Relaxed structures: Ga4Sb3As

In Ga4Sb3As, every Ga atom was replaced by Al or In. Each began in the structure of Ga4Sb3As, and the atoms and the lattice relaxed within its symmetry.

In4Sb3As (P-43m), held on the lattice of Ga4Sb3As, relaxed in PBEsol (VASP):
{"group": "P-43m", "cell": {"a": 6.004}, "sites": [["As", "1a", 0, 0, 0], ["In", "4e", 0.2406, 0.2406, 0.7594], ["Sb", "3c", 0, 0.5, 0.5]]}
